Relaxed structures from a DFT study of N on O's site in HfO2 (Pca21)

They can include metastable forms and reference structures, such as a clean host or a free molecule. Learned potentials proposed many of the starting structures, and made any amorphous part.

A periodic cell (Hf32NO63, charge -1), relaxed in r2SCAN:
96
Lattice="10.4923 0 0 5.2462 -10.0601 0 5.2462 0 -10.1175" pbc="T T T"
Hf 15.903 -8.886 -10.11
Hf 10.696 -8.838 -10.059
Hf 13.271 -6.223 -10.08
Hf 18.537 -6.205 -10.11
Hf 10.663 -3.852 -10.099
Hf 15.907 -3.86 -10.101
Hf 13.286 -1.169 -10.115
O 14.521 -9.878 -8.865
O 19.76 -9.882 -8.864
O 11.935 -5.168 -8.85
O 9.291 -4.849 -8.855
O 6.661 -0.259 -8.853
O 11.901 -0.189 -8.857
O 17.158 -5.22 -8.848
O 14.543 -4.84 -8.84
N 11.226 -7.882 -8.313
O 16.443 -7.898 -8.301
O 8.541 -7.189 -8.299
O 13.865 -7.2 -8.302
O 5.945 -2.875 -8.287
O 11.2 -2.843 -8.297
O 8.582 -2.186 -8.31
O 13.825 -2.172 -8.305
Hf 12.89 -8.863 -7.597
Hf 18.196 -8.888 -7.594
Hf 10.344 -6.241 -7.587
Hf 15.577 -6.206 -7.581
Hf 7.707 -3.861 -7.577
Hf 12.95 -3.846 -7.573
Hf 5.084 -1.165 -7.595
Hf 10.31 -1.162 -7.584
O 9.088 -9.868 -6.33
O 14.346 -9.878 -6.313
O 6.46 -5.218 -6.313
O 11.711 -5.223 -6.313
O 9.065 -4.818 -6.293
O 14.332 -4.837 -6.317
O 6.465 -0.205 -6.311
O 11.716 -0.195 -6.33
O 7.173 -7.891 -5.779
O 15.047 -7.192 -5.767
O 7.167 -2.852 -5.771
O 12.413 -2.86 -5.761
O 4.542 -2.172 -5.776
O 9.794 -2.176 -5.775
O 12.44 -7.908 -5.722
O 9.794 -7.185 -5.745
Hf 10.676 -8.881 -5.066
Hf 15.911 -8.891 -5.069
Hf 5.427 -3.852 -5.054
Hf 10.661 -3.863 -5.05
Hf 8.054 -1.167 -5.055
Hf 13.295 -1.172 -5.06
Hf 8.046 -6.203 -5.05
Hf 13.295 -6.2 -5.05
O 9.29 -9.876 -3.806
O 14.537 -9.868 -3.791
O 6.668 -5.213 -3.785
O 11.91 -5.219 -3.786
O 9.29 -4.843 -3.773
O 14.535 -4.84 -3.791
O 6.667 -0.188 -3.788
O 11.905 -0.192 -3.804
O 5.947 -7.886 -3.264
O 11.186 -7.894 -3.235
O 8.571 -7.205 -3.247
O 13.814 -7.196 -3.24
O 5.948 -2.856 -3.246
O 11.19 -2.857 -3.237
O 3.323 -2.17 -3.245
O 8.573 -2.177 -3.245
Hf 7.689 -8.892 -2.538
Hf 12.944 -8.885 -2.521
Hf 5.072 -6.207 -2.523
Hf 10.311 -6.213 -2.513
Hf 7.696 -3.856 -2.512
Hf 12.935 -3.853 -2.52
Hf 5.075 -1.169 -2.528
Hf 10.317 -1.165 -2.51
O 9.077 -9.869 -1.277
O 14.293 -9.901 -1.279
O 6.434 -5.216 -1.253
O 11.69 -5.219 -1.258
O 3.822 -4.838 -1.264
O 1.219 -0.192 -1.266
O 6.44 -0.185 -1.262
O 9.056 -4.856 -1.244
O 7.177 -7.877 -0.772
O 12.406 -7.889 -0.713
O 4.522 -7.208 -0.743
O 9.788 -7.202 -0.709
O 1.919 -2.865 -0.71
O 7.161 -2.853 -0.721
O 4.544 -2.173 -0.725
O 9.788 -2.182 -0.713
Hf 2.796 -1.173 -0.005

A periodic cell (Hf32NO63, charge +1), relaxed in r2SCAN:
96
Lattice="10.4923 0 0 5.2462 -10.0601 0 5.2462 0 -10.1175" pbc="T T T"
Hf 18.554 -6.205 -10.114
Hf 15.9 -3.879 -10.078
Hf 10.663 -3.826 -10.108
O 11.906 -5.108 -8.884
O 19.8 -9.851 -8.834
O 14.518 -9.845 -8.814
O 17.213 -5.218 -8.814
O 14.536 -5.065 -8.832
O 9.284 -4.805 -8.843
O 6.626 -0.263 -8.842
O 11.916 -0.167 -8.842
N 11.499 -7.716 -8.376
O 12.979 -7.347 -8.447
O 16.374 -7.854 -8.313
O 8.669 -7.239 -8.325
O 5.92 -2.919 -8.256
O 11.199 -2.83 -8.293
O 13.831 -2.216 -8.337
O 8.561 -2.135 -8.283
Hf 18.191 -8.885 -7.578
Hf 10.307 -6.133 -7.568
Hf 12.95 -3.865 -7.563
Hf 7.725 -3.818 -7.562
Hf 5.042 -1.201 -7.585
Hf 10.341 -1.18 -7.561
Hf 12.93 -9.125 -7.478
Hf 15.713 -6.133 -7.496
O 9.056 -9.879 -6.322
O 14.343 -9.944 -6.253
O 6.49 -5.19 -6.283
O 11.726 -5.237 -6.315
O 9.085 -4.829 -6.295
O 14.353 -4.849 -6.317
O 6.42 -0.24 -6.294
O 11.706 -0.179 -6.315
O 14.979 -7.259 -5.896
O 7.14 -7.847 -5.818
O 9.795 -7.205 -5.787
O 12.415 -2.868 -5.777
O 4.526 -2.18 -5.774
O 9.801 -2.204 -5.76
O 12.434 -7.962 -5.694
O 7.17 -2.861 -5.743
Hf 15.907 -8.897 -5.054
Hf 13.285 -6.234 -5.055
Hf 10.665 -8.875 -5.03
Hf 8.068 -6.21 -5.025
Hf 10.682 -3.868 -5.025
Hf 5.411 -3.832 -5.018
Hf 8.059 -1.22 -4.981
Hf 13.288 -1.185 -5.039
O 9.287 -9.886 -3.791
O 14.548 -9.881 -3.761
O 6.671 -5.214 -3.785
O 11.919 -5.237 -3.772
O 9.3 -4.854 -3.77
O 14.535 -4.862 -3.791
O 6.668 -0.195 -3.771
O 11.906 -0.196 -3.794
O 5.96 -7.873 -3.318
O 8.589 -7.212 -3.255
O 13.832 -7.22 -3.268
O 11.183 -7.899 -3.211
O 11.206 -2.865 -3.235
O 5.951 -2.846 -3.238
O 3.332 -2.186 -3.234
O 8.595 -2.184 -3.219
Hf 7.697 -8.894 -2.549
Hf 12.948 -8.89 -2.515
Hf 5.07 -6.222 -2.537
Hf 10.323 -6.214 -2.489
Hf 7.696 -3.854 -2.525
Hf 12.941 -3.865 -2.509
Hf 5.076 -1.16 -2.51
Hf 10.334 -1.183 -2.498
O 9.069 -9.861 -1.256
O 14.316 -9.888 -1.254
O 6.437 -5.202 -1.276
O 3.832 -4.843 -1.257
O 9.069 -4.812 -1.252
O 1.219 -0.187 -1.258
O 6.45 -0.182 -1.251
O 11.691 -5.224 -1.229
O 7.106 -7.859 -0.85
O 4.519 -7.226 -0.758
O 12.39 -7.872 -0.711
O 9.717 -7.207 -0.68
O 1.906 -2.87 -0.689
O 7.153 -2.838 -0.734
O 9.8 -2.18 -0.688
O 4.531 -2.149 -0.701
Hf 7.935 -6.167 -0.088
Hf 5.452 -8.88 -0.015
Hf 10.653 -8.874 0
Hf 2.796 -1.181 -0.003
Hf 8.041 -1.171 0.001

A periodic cell (Hf32NO63, charge +3), relaxed in r2SCAN:
96
Lattice="10.4923 0 0 5.2462 -10.0601 0 5.2462 0 -10.1175" pbc="T T T"
Hf 15.937 -8.893 -10.111
Hf 13.29 -6.238 -10.111
Hf 10.673 -3.88 -10.1
Hf 15.873 -3.834 -10.104
Hf 8.089 -1.204 -10.092
N 10.085 -7.384 -9.032
O 19.78 -9.923 -8.858
O 9.201 -4.798 -8.851
O 11.914 -10.059 -8.827
O 14.606 -9.896 -8.821
O 11.911 -5.248 -8.809
O 17.124 -5.219 -8.823
O 14.533 -4.877 -8.835
O 11.914 -0.239 -8.839
O 8.771 -7.333 -8.396
O 16.539 -7.855 -8.328
O 13.768 -7.258 -8.319
O 11.177 -2.925 -8.281
O 5.952 -2.813 -8.327
O 13.824 -2.193 -8.316
O 8.554 -2.118 -8.245
Hf 15.554 -6.22 -7.554
Hf 12.977 -3.853 -7.56
Hf 7.655 -3.814 -7.583
Hf 10.359 -1.234 -7.555
Hf 13.127 -8.983 -7.496
Hf 18.148 -9.003 -7.549
Hf 10.32 -5.932 -7.461
Hf 5.071 -1.176 -7.549
O 9.097 -9.866 -6.308
O 14.383 -9.905 -6.278
O 6.445 -5.216 -6.321
O 14.317 -4.873 -6.305
O 9.06 -4.783 -6.308
O 6.489 -0.177 -6.322
O 11.721 -0.187 -6.308
O 11.725 -5.152 -6.25
O 12.357 -7.825 -5.927
O 9.788 -7.183 -5.853
O 7.166 -7.872 -5.807
O 15.007 -7.242 -5.772
O 7.158 -2.853 -5.773
O 12.426 -2.821 -5.771
O 4.545 -2.172 -5.788
O 9.808 -2.164 -5.729
Hf 10.669 -8.874 -5.065
Hf 5.424 -3.84 -5.06
Hf 15.942 -8.88 -5.005
Hf 8.053 -6.216 -5.05
Hf 13.284 -6.209 -5.021
Hf 10.699 -3.803 -4.976
Hf 8.044 -1.201 -5.022
Hf 13.313 -1.175 -5.017
O 9.312 -9.864 -3.772
O 14.529 -9.868 -3.794
O 6.663 -5.231 -3.791
O 9.295 -4.852 -3.787
O 14.554 -4.829 -3.803
O 6.662 -0.181 -3.799
O 11.929 -0.164 -3.785
O 11.944 -5.204 -3.748
O 11.247 -7.848 -3.319
O 8.589 -7.221 -3.271
O 5.959 -7.893 -3.184
O 13.881 -7.196 -3.194
O 5.969 -2.865 -3.243
O 11.238 -2.853 -3.211
O 3.353 -2.17 -3.236
O 8.59 -2.192 -3.239
Hf 5.143 -6.129 -2.605
Hf 10.323 -1.185 -2.565
Hf 7.74 -8.897 -2.496
Hf 12.939 -8.88 -2.547
Hf 10.317 -6.208 -2.53
Hf 7.707 -3.862 -2.507
Hf 12.976 -3.837 -2.497
Hf 5.098 -1.175 -2.517
O 14.357 -9.868 -1.297
O 3.838 -4.946 -1.282
O 9.069 -4.853 -1.252
O 1.296 -0.333 -1.29
O 6.487 -0.18 -1.259
O 9.11 -9.882 -1.23
O 6.446 -5.251 -1.247
O 11.665 -5.202 -1.25
O 12.433 -7.853 -0.751
O 7.091 -7.927 -0.673
O 9.77 -7.236 -0.74
O 7.16 -2.882 -0.702
O 4.539 -2.208 -0.712
O 9.797 -2.154 -0.732
O 1.962 -2.92 -0.648
O 4.548 -7.213 -0.319
Hf 5.42 -9.126 -0.109
Hf 13.129 -6.1 -0.033
Hf 8.043 -1.205 0

A periodic cell (Hf32NO63, atomic moments summing to 0.7 μB), relaxed in r2SCAN:
96
Lattice="10.4923 0 0 5.2462 -10.0601 0 5.2462 0 -10.1175" pbc="T T T"
Hf 15.912 -8.883 -10.111
Hf 13.282 -6.201 -10.113
Hf 18.535 -6.203 -10.112
Hf 10.664 -3.851 -10.116
Hf 15.91 -3.858 -10.108
Hf 8.047 -1.177 -10.113
Hf 13.29 -1.173 -10.112
O 9.268 -4.813 -8.857
O 6.663 -0.225 -8.855
O 11.918 -0.181 -8.851
O 14.539 -9.879 -8.849
O 19.795 -9.844 -8.848
O 11.901 -5.217 -8.843
O 17.148 -5.221 -8.848
O 14.524 -4.846 -8.849
N 11.211 -7.856 -8.313
O 16.431 -7.884 -8.298
O 8.569 -7.185 -8.291
O 13.787 -7.213 -8.306
O 5.94 -2.866 -8.297
O 11.2 -2.858 -8.305
O 8.575 -2.168 -8.296
O 13.821 -2.162 -8.305
Hf 12.955 -8.919 -7.577
Hf 18.191 -8.879 -7.58
Hf 15.562 -6.198 -7.575
Hf 10.299 -6.137 -7.567
Hf 7.684 -3.846 -7.581
Hf 12.946 -3.848 -7.574
Hf 5.08 -1.165 -7.588
Hf 10.327 -1.176 -7.577
O 9.083 -9.864 -6.324
O 14.342 -9.885 -6.306
O 6.443 -5.216 -6.32
O 11.699 -5.205 -6.307
O 9.056 -4.82 -6.303
O 14.319 -4.841 -6.32
O 6.457 -0.189 -6.322
O 11.71 -0.185 -6.324
O 7.169 -7.886 -5.772
O 9.794 -7.188 -5.764
O 15.039 -7.2 -5.777
O 7.161 -2.851 -5.772
O 12.413 -2.851 -5.773
O 4.542 -2.169 -5.779
O 9.794 -2.174 -5.77
O 12.442 -7.914 -5.725
Hf 10.677 -8.872 -5.056
Hf 15.914 -8.886 -5.053
Hf 5.416 -3.85 -5.051
Hf 13.297 -1.168 -5.057
Hf 8.041 -6.203 -5.045
Hf 13.289 -6.21 -5.047
Hf 10.667 -3.849 -5.035
Hf 8.047 -1.176 -5.045
O 9.289 -9.867 -3.796
O 14.535 -9.87 -3.787
O 6.665 -5.214 -3.79
O 11.914 -5.217 -3.783
O 9.289 -4.843 -3.782
O 14.535 -4.84 -3.79
O 6.665 -0.188 -3.789
O 11.911 -0.188 -3.8
O 5.953 -7.889 -3.247
O 11.192 -7.889 -3.234
O 8.574 -7.199 -3.241
O 13.821 -7.199 -3.245
O 5.951 -2.855 -3.243
O 11.2 -2.857 -3.238
O 3.329 -2.169 -3.246
O 8.578 -2.177 -3.247
Hf 7.703 -8.892 -2.535
Hf 12.943 -8.883 -2.524
Hf 5.072 -6.206 -2.526
Hf 10.322 -6.204 -2.517
Hf 7.697 -3.856 -2.523
Hf 12.947 -3.853 -2.519
Hf 5.077 -1.167 -2.526
Hf 10.32 -1.173 -2.522
O 9.079 -9.866 -1.262
O 14.312 -9.886 -1.269
O 6.451 -5.217 -1.259
O 11.7 -5.218 -1.257
O 3.832 -4.841 -1.263
O 9.074 -4.839 -1.258
O 1.222 -0.196 -1.277
O 6.45 -0.186 -1.26
O 7.162 -7.881 -0.728
O 12.408 -7.886 -0.712
O 4.523 -7.21 -0.746
O 9.784 -7.197 -0.707
O 1.922 -2.863 -0.708
O 7.167 -2.853 -0.717
O 4.545 -2.171 -0.72
O 9.793 -2.171 -0.713
Hf 5.428 -8.881 -0.029

A periodic cell (Hf32NO63, charge +2, atomic moments summing to 0.7 μB), relaxed in r2SCAN:
96
Lattice="10.4923 0 0 5.2462 -10.0601 0 5.2462 0 -10.1175" pbc="T T T"
Hf 15.923 -8.892 -10.116
Hf 13.286 -6.223 -10.116
Hf 10.663 -3.867 -10.102
Hf 15.908 -3.853 -10.114
Hf 8.042 -1.168 -10.09
O 19.745 -9.942 -8.89
O 11.893 -10.029 -8.837
O 14.579 -9.89 -8.821
O 11.924 -5.256 -8.791
O 17.18 -5.251 -8.836
O 9.247 -4.862 -8.84
O 14.552 -4.866 -8.837
O 11.885 -0.261 -8.844
N 10.256 -7.686 -8.517
O 8.893 -7.401 -8.352
O 16.552 -7.866 -8.329
O 13.776 -7.253 -8.33
O 11.175 -2.93 -8.266
O 5.964 -2.818 -8.337
O 13.826 -2.185 -8.305
O 8.554 -2.144 -8.273
Hf 18.126 -9.025 -7.554
Hf 15.569 -6.217 -7.575
Hf 7.662 -3.841 -7.583
Hf 12.989 -3.839 -7.555
Hf 5.084 -1.158 -7.578
Hf 10.334 -1.235 -7.57
Hf 13.095 -8.962 -7.504
Hf 10.37 -5.926 -7.403
O 9.107 -9.851 -6.323
O 14.359 -9.907 -6.289
O 6.438 -5.218 -6.321
O 14.334 -4.86 -6.31
O 9.046 -4.782 -6.283
O 6.484 -0.175 -6.318
O 11.715 -0.193 -6.318
O 11.744 -5.11 -6.221
O 12.341 -7.803 -5.934
O 7.176 -7.88 -5.819
O 15.007 -7.252 -5.818
O 7.157 -2.853 -5.782
O 12.43 -2.808 -5.76
O 4.557 -2.166 -5.797
O 9.797 -7.141 -5.746
O 9.802 -2.16 -5.742
Hf 10.67 -8.861 -5.058
Hf 15.935 -8.881 -5.022
Hf 8.034 -6.214 -5.026
Hf 13.297 -6.196 -5.036
Hf 5.425 -3.845 -5.042
Hf 10.685 -3.785 -4.954
Hf 8.035 -1.202 -5.019
Hf 13.329 -1.169 -5.024
O 9.314 -9.857 -3.775
O 14.545 -9.875 -3.794
O 6.672 -5.211 -3.781
O 11.936 -5.205 -3.75
O 9.297 -4.843 -3.77
O 14.547 -4.842 -3.789
O 6.676 -0.165 -3.792
O 11.934 -0.174 -3.791
O 5.975 -7.884 -3.256
O 11.227 -7.861 -3.287
O 13.842 -7.22 -3.303
O 8.579 -7.207 -3.237
O 5.971 -2.843 -3.244
O 11.231 -2.846 -3.205
O 3.356 -2.168 -3.247
O 8.588 -2.196 -3.245
Hf 7.719 -8.89 -2.5
Hf 12.943 -8.869 -2.535
Hf 5.09 -6.204 -2.538
Hf 10.323 -6.206 -2.524
Hf 7.702 -3.871 -2.505
Hf 12.975 -3.836 -2.511
Hf 5.09 -1.171 -2.508
Hf 10.322 -1.177 -2.539
O 14.314 -9.908 -1.3
O 9.086 -4.851 -1.25
O 3.844 -4.841 -1.267
O 1.235 -0.255 -1.278
O 6.464 -0.185 -1.256
O 9.08 -9.875 -1.234
O 6.448 -5.237 -1.238
O 11.717 -5.226 -1.249
O 4.463 -7.241 -0.821
O 7.094 -7.891 -0.695
O 12.403 -7.875 -0.734
O 9.773 -7.227 -0.727
O 1.94 -2.875 -0.685
O 7.15 -2.887 -0.697
O 4.535 -2.178 -0.694
O 9.783 -2.187 -0.731
Hf 5.327 -8.958 -0.141
Hf 13.259 -6.152 -0.079
Hf 8.039 -1.21 -0.004

A periodic cell (Hf32NO63, charge +5), relaxed in r2SCAN:
96
Lattice="10.4923 0 0 5.2462 -10.0601 0 5.2462 0 -10.1175" pbc="T T T"
Hf 7.992 -1.195 -10.1
Hf 13.279 -1.185 -10.114
O 11.877 -9.959 -8.877
O 14.617 -9.91 -8.86
O 19.803 -9.815 -8.854
O 11.797 -5.286 -8.898
O 14.471 -4.871 -8.865
O 9.116 -4.614 -8.949
O 11.935 -0.188 -8.853
O 17.103 -5.206 -8.84
O 16.487 -7.841 -8.359
O 5.933 -2.765 -8.359
O 13.714 -7.258 -8.338
O 8.779 -7.178 -8.326
O 11.176 -2.939 -8.323
O 13.818 -2.146 -8.288
O 8.495 -2.034 -8.21
Hf 10.136 -5.796 -7.764
Hf 13.232 -9.061 -7.664
Hf 18.191 -8.874 -7.6
Hf 15.555 -6.189 -7.59
Hf 7.581 -3.76 -7.6
Hf 12.963 -3.847 -7.631
Hf 10.403 -1.233 -7.585
Hf 5.06 -1.116 -7.569
N 11.315 -7.251 -6.58
O 14.418 -9.888 -6.301
O 9.093 -9.822 -6.278
O 6.391 -5.178 -6.319
O 11.692 -5.229 -6.321
O 9.04 -4.903 -6.342
O 14.336 -4.78 -6.323
O 11.744 -0.176 -6.334
O 6.546 -0.138 -6.338
O 10.195 -7.386 -5.957
O 12.309 -7.798 -5.948
O 7.21 -7.825 -5.84
O 14.96 -7.243 -5.823
O 7.148 -2.863 -5.756
O 12.408 -2.902 -5.813
O 9.81 -2.207 -5.795
O 4.571 -2.081 -5.76
Hf 8.1 -1.217 -5.069
Hf 15.957 -8.887 -5.04
Hf 7.89 -6.125 -4.997
Hf 13.431 -6.054 -4.96
Hf 5.4 -3.783 -5.037
Hf 10.662 -3.839 -4.993
Hf 13.246 -1.223 -5.049
Hf 10.625 -9.227 -4.849
O 14.535 -9.878 -3.812
O 6.64 -5.201 -3.785
O 11.916 -5.238 -3.79
O 9.276 -4.899 -3.824
O 14.554 -4.856 -3.788
O 6.669 -0.288 -3.78
O 11.921 -0.178 -3.8
O 9.255 -10.006 -3.703
O 11.235 -7.935 -3.352
O 8.646 -7.307 -3.425
O 5.994 -7.871 -3.268
O 13.851 -7.233 -3.291
O 11.203 -2.872 -3.265
O 3.325 -2.25 -3.269
O 8.599 -2.212 -3.297
O 5.938 -2.901 -3.189
Hf 10.324 -6.245 -2.553
Hf 10.311 -1.205 -2.56
Hf 7.709 -8.898 -2.503
Hf 12.952 -8.901 -2.542
Hf 5.085 -6.236 -2.485
Hf 7.717 -3.851 -2.515
Hf 12.924 -3.861 -2.484
Hf 5.045 -1.278 -2.422
O 14.319 -9.891 -1.292
O 6.48 -5.232 -1.288
O 11.673 -5.243 -1.264
O 3.825 -4.883 -1.29
O 9.085 -4.871 -1.294
O 1.192 -0.244 -1.294
O 6.451 -0.196 -1.271
O 9.039 -9.901 -1.22
O 12.397 -7.876 -0.779
O 9.724 -7.266 -0.809
O 9.751 -2.187 -0.751
O 7.077 -7.892 -0.725
O 4.517 -7.208 -0.703
O 1.889 -2.875 -0.71
O 7.137 -2.847 -0.725
O 4.47 -2.189 -0.669
Hf 5.331 -8.983 -0.181
Hf 5.429 -3.854 -0.089
Hf 10.688 -8.896 -0.035
Hf 8.028 -6.229 -0.046
Hf 13.215 -6.185 -0.038
Hf 10.622 -3.869 -0.022

A periodic cell (Hf32NO63, charge +4, atomic moments summing to 0.8 μB), relaxed in r2SCAN:
96
Lattice="10.4923 0 0 5.2462 -10.0601 0 5.2462 0 -10.1175" pbc="T T T"
Hf 15.932 -8.9 -10.107
Hf 13.297 -6.234 -10.113
Hf 10.673 -3.9 -10.094
Hf 15.853 -3.819 -10.104
Hf 8.125 -1.234 -10.094
N 9.912 -7.436 -8.998
O 19.801 -9.898 -8.853
O 14.609 -9.911 -8.822
O 11.883 -5.302 -8.795
O 17.093 -5.212 -8.829
O 14.509 -4.872 -8.843
O 9.193 -4.839 -8.847
O 11.915 -0.251 -8.833
O 6.681 -0.01 -8.832
O 8.683 -7.299 -8.41
O 16.532 -7.86 -8.327
O 13.789 -7.27 -8.337
O 11.177 -2.952 -8.273
O 5.955 -2.809 -8.324
O 13.83 -2.182 -8.317
O 8.575 -2.137 -8.249
Hf 15.546 -6.216 -7.556
Hf 7.651 -3.816 -7.589
Hf 12.986 -3.844 -7.565
Hf 10.364 -1.245 -7.55
Hf 13.14 -8.978 -7.493
Hf 18.118 -9.027 -7.521
Hf 5.072 -1.176 -7.538
Hf 10.344 -5.892 -7.395
O 9.095 -9.866 -6.305
O 14.386 -9.902 -6.279
O 6.46 -5.221 -6.327
O 14.32 -4.872 -6.313
O 9.084 -4.765 -6.304
O 6.495 -0.167 -6.327
O 11.718 -0.185 -6.304
O 11.732 -5.121 -6.229
O 12.34 -7.795 -5.965
O 9.774 -7.187 -5.891
O 7.159 -7.872 -5.798
O 15.003 -7.241 -5.773
O 7.162 -2.849 -5.785
O 12.429 -2.808 -5.776
O 4.547 -2.168 -5.784
O 9.813 -2.149 -5.715
Hf 10.674 -8.876 -5.072
Hf 8.045 -6.207 -5.051
Hf 5.433 -3.833 -5.069
Hf 15.937 -8.874 -4.997
Hf 13.285 -6.203 -5.017
Hf 10.702 -3.777 -4.951
Hf 8.04 -1.198 -5.024
Hf 13.316 -1.174 -5.006
O 9.32 -9.857 -3.773
O 14.522 -9.863 -3.794
O 6.668 -5.223 -3.798
O 9.299 -4.853 -3.789
O 14.555 -4.812 -3.817
O 6.664 -0.174 -3.801
O 11.93 -0.156 -3.784
O 11.952 -5.193 -3.745
O 11.265 -7.831 -3.347
O 8.597 -7.225 -3.289
O 5.969 -7.889 -3.177
O 13.894 -7.195 -3.205
O 5.981 -2.86 -3.25
O 11.254 -2.841 -3.2
O 3.362 -2.162 -3.228
O 8.598 -2.192 -3.238
Hf 5.15 -6.111 -2.648
Hf 10.316 -1.181 -2.578
Hf 7.764 -8.9 -2.515
Hf 12.946 -8.876 -2.548
Hf 10.317 -6.205 -2.541
Hf 7.711 -3.857 -2.504
Hf 12.985 -3.831 -2.498
Hf 5.113 -1.171 -2.522
O 14.395 -9.838 -1.291
O 11.643 -5.185 -1.26
O 3.843 -4.987 -1.292
O 9.064 -4.854 -1.253
O 1.32 -0.365 -1.301
O 6.504 -0.177 -1.256
O 9.119 -9.891 -1.232
O 6.439 -5.269 -1.248
O 12.429 -7.839 -0.758
O 9.757 -7.249 -0.758
O 7.066 -7.94 -0.66
O 7.163 -2.89 -0.688
O 4.55 -2.229 -0.72
O 9.798 -2.135 -0.732
O 1.976 -2.945 -0.629
O 4.515 -7.231 -0.202
Hf 5.508 -9.204 -0.131
Hf 13.067 -6.065 -0.065
Hf 8.044 -1.195 -0.002

A periodic cell (Hf32NO63, charge -1), relaxed in r2SCAN:
96
Lattice="10.4923 0 0 5.2462 -10.0601 0 5.2462 0 -10.1175" pbc="T T T"
Hf 10.664 -8.883 -10.1
Hf 15.914 -8.889 -10.109
Hf 18.544 -6.212 -10.098
Hf 15.908 -3.858 -10.101
Hf 8.046 -1.173 -10.106
Hf 13.291 -1.191 -10.094
O 11.907 -5.212 -8.907
O 14.533 -4.861 -8.859
O 11.92 -0.178 -8.851
O 14.541 -9.88 -8.847
O 19.786 -9.872 -8.847
O 17.161 -5.216 -8.847
O 9.294 -4.831 -8.849
O 6.667 -0.188 -8.849
O 11.2 -7.888 -8.298
O 16.438 -7.887 -8.308
O 8.56 -7.207 -8.314
O 13.817 -7.207 -8.312
O 5.95 -2.865 -8.296
O 11.207 -2.84 -8.345
O 8.571 -2.172 -8.306
O 13.824 -2.172 -8.299
Hf 12.939 -8.883 -7.573
Hf 18.194 -8.876 -7.582
Hf 10.364 -6.171 -7.554
Hf 15.57 -6.203 -7.584
Hf 7.706 -3.862 -7.583
Hf 12.906 -3.907 -7.557
Hf 5.061 -1.187 -7.578
Hf 10.328 -1.186 -7.577
O 9.071 -9.872 -6.322
O 14.321 -9.877 -6.32
O 6.463 -5.228 -6.326
N 11.73 -5.223 -6.32
O 9.055 -4.855 -6.32
O 14.376 -4.807 -6.329
O 6.454 -0.201 -6.322
O 11.687 -0.172 -6.321
O 7.153 -7.886 -5.776
O 9.771 -7.23 -5.77
O 15.019 -7.198 -5.793
O 7.165 -2.864 -5.776
O 12.404 -2.803 -5.787
O 4.552 -2.157 -5.756
O 9.781 -2.189 -5.798
O 12.424 -7.923 -5.749
Hf 10.673 -8.89 -5.053
Hf 15.898 -8.875 -5.059
Hf 8.046 -6.212 -5.056
Hf 13.251 -6.161 -5.094
Hf 5.421 -3.861 -5.063
Hf 10.695 -3.893 -5.075
Hf 8.051 -1.184 -5.058
Hf 13.288 -1.163 -5.05
O 9.29 -9.864 -3.784
O 14.535 -9.878 -3.792
O 6.655 -5.22 -3.808
O 9.288 -4.855 -3.797
O 14.517 -4.833 -3.8
O 6.668 -0.197 -3.788
O 11.908 -0.181 -3.792
O 11.911 -5.222 -3.745
O 8.579 -2.18 -3.253
O 5.947 -7.885 -3.25
O 11.189 -7.894 -3.238
O 8.567 -7.201 -3.234
O 13.811 -7.207 -3.233
O 5.949 -2.861 -3.245
O 11.21 -2.852 -3.233
O 3.326 -2.164 -3.24
Hf 7.693 -8.885 -2.522
Hf 12.944 -8.883 -2.523
Hf 5.051 -6.206 -2.54
Hf 10.326 -6.202 -2.522
Hf 7.695 -3.865 -2.539
Hf 12.939 -3.848 -2.511
Hf 5.076 -1.174 -2.525
Hf 10.32 -1.181 -2.523
O 9.071 -9.87 -1.259
O 14.314 -9.88 -1.257
O 6.451 -5.222 -1.292
O 3.83 -4.846 -1.261
O 9.073 -4.841 -1.268
O 1.202 -0.188 -1.259
O 6.445 -0.189 -1.258
O 11.692 -5.216 -1.242
O 7.165 -7.893 -0.716
O 12.411 -7.887 -0.715
O 4.547 -7.205 -0.721
O 9.792 -7.206 -0.719
O 1.921 -2.858 -0.7
O 7.168 -2.857 -0.739
O 4.54 -2.173 -0.724
O 9.793 -2.175 -0.716
Hf 8.045 -6.207 -0.005
Hf 5.424 -3.862 -0.01
